ScHf3Zr (Cm)

ScHf3Zr was derived from ScZr4 (I4/m) by replacing 75% of the Zr by Hf in an ordered pattern.

Structure relaxed by r2SCAN in a DFT program. Relaxed separately: PBEsol and the machine-learned potential PET-OMAD-S.

Computing times, on virtual CPUs of a shared AMD EPYC server
Method | k-points | One run
r2SCAN | 10×10×10 | 2.9 min on 2 CPUs
PBEsol | 10×10×10 | 3 min on 1 CPU
PET-OMAD-S | n/a | under 1 s on 1 CPU
One run is the wall time to compute the 5-atom cell from scratch, at fixed geometry with those k-points, plus any analysis of its bands, orbitals and charges, which differs between methods.

The density of states is a broadened average over interpolated bands, and can be 20% or more from the value at the Fermi level itself.

Monoclinic, Cm (No. 8), with a = 10.064 Å, b = 4.485 Å, c = 7.125 Å, β = 134.7°
Sc 2a (0.0002, 0, 0.001)
Hf 2a (0.4042, 0, 0.207), 2a (0.1955, 0, 0.593), 2a (0.8007, 0, 0.402)
Zr 2a (0.5995, 0, 0.798)

At 0 K, r2SCAN finds no imaginary vibration at the zone centre. In r2SCAN it is unstable against its elements.

Property | r2SCAN | PBEsol | PET-OMAD-S
Formation energy (eV/atom) | 0.081 | 0.057 | 0.037
Volume per atom (Å³) | 22.85 | 21.84 | 21.82
Bulk modulus (GPa) | n/a | 94 | 95
Density of states within 0.4 eV of E_F (states/eV per atom) | 1.34 | 1.39 | n/a
Shear modulus (GPa) | n/a | 41 | 32
Debye temperature from elasticity (K) | n/a | 239 | 212

It has no band gap in r2SCAN.